Relaxed structures: In2GaAs2Sb

One point defect at a time was put into strained In2GaAs2Sb: As vacancy; Sb vacancy. The perfect cell has 24 atoms. Its lattice was held, and the atoms relaxed.

In2GaAs2Sb (P-3m1), under -0.8% of biaxial strain in the (0001) plane (on the ordered crystal's own axes), relaxed in PBE:
{"group": "P-3m1", "cell": {"a": 3.965, "c": 10.522}, "sites": [["As", "2d", "1/3", "2/3", 0.142], ["Ga", "1a", 0, 0, 0], ["In", "2d", "1/3", "2/3", 0.7007], ["Sb", "1b", 0, 0, 0.5]]}

A neutral As vacancy in In2GaAs2Sb (P-3m1), under -0.8% of biaxial strain in the (0001) plane (on the ordered crystal's own axes), 24-atom cell, relaxed in PBE:
23
Lattice="3.9651 -6.8678 0 3.9651 6.8678 0 0 0 10.5222" pbc="T T T"
Ga 7.612 -0.046 0.128
Ga 5.868 -3.271 0.254
As 1.969 -1.042 1.149
As 4.043 2.257 1.282
As 3.881 -4.547 1.436
As 5.857 -1.123 1.72
In 2.002 1.169 2.916
In 4.092 4.541 2.876
In 3.668 -2.214 3.144
In 5.956 1.263 3.341
Sb 0.249 -0.122 5.115
Sb 3.849 0.1 5.281
Sb 2.763 2.966 5.45
Sb 5.679 3.672 5.378
In 3.921 -4.594 7.072
In 6.04 -1.149 7.133
In 2.048 -0.896 7.636
In 3.24 1.965 8.362
As 6.033 1.122 8.84
As 4.16 -2.397 8.876
As 3.968 4.705 9.008
Ga 2.026 -3.42 10.278
Ga 4.177 -0.172 10.501

A neutral Sb vacancy in In2GaAs2Sb (P-3m1), under -0.8% of biaxial strain in the (0001) plane (on the ordered crystal's own axes), 24-atom cell, relaxed in PBE:
23
Lattice="3.9651 -6.8678 0 3.9651 6.8678 0 0 0 10.5222" pbc="T T T"
Ga 5.931 -3.435 0.014
Ga 3.955 0.002 0.016
Ga 7.916 0.003 0.014
Ga 5.93 3.441 0.016
As 3.95 2.296 1.44
As 3.951 -4.607 1.566
As 1.943 -1.126 1.565
As 5.954 -1.128 1.568
In 2.04 1.189 3.146
In 5.862 1.187 3.143
In 3.949 4.503 3.145
In 3.949 -2.289 3.162
Sb 5.935 -3.428 5.278
Sb 3.95 0 5.275
Sb 5.935 3.432 5.276
In 3.95 -4.497 7.41
In 2.038 -1.183 7.408
In 5.861 -1.181 7.41
In 3.95 2.292 7.39
As 1.945 1.13 8.988
As 5.956 1.133 8.99
As 3.949 4.612 8.988
As 3.949 -2.291 9.113
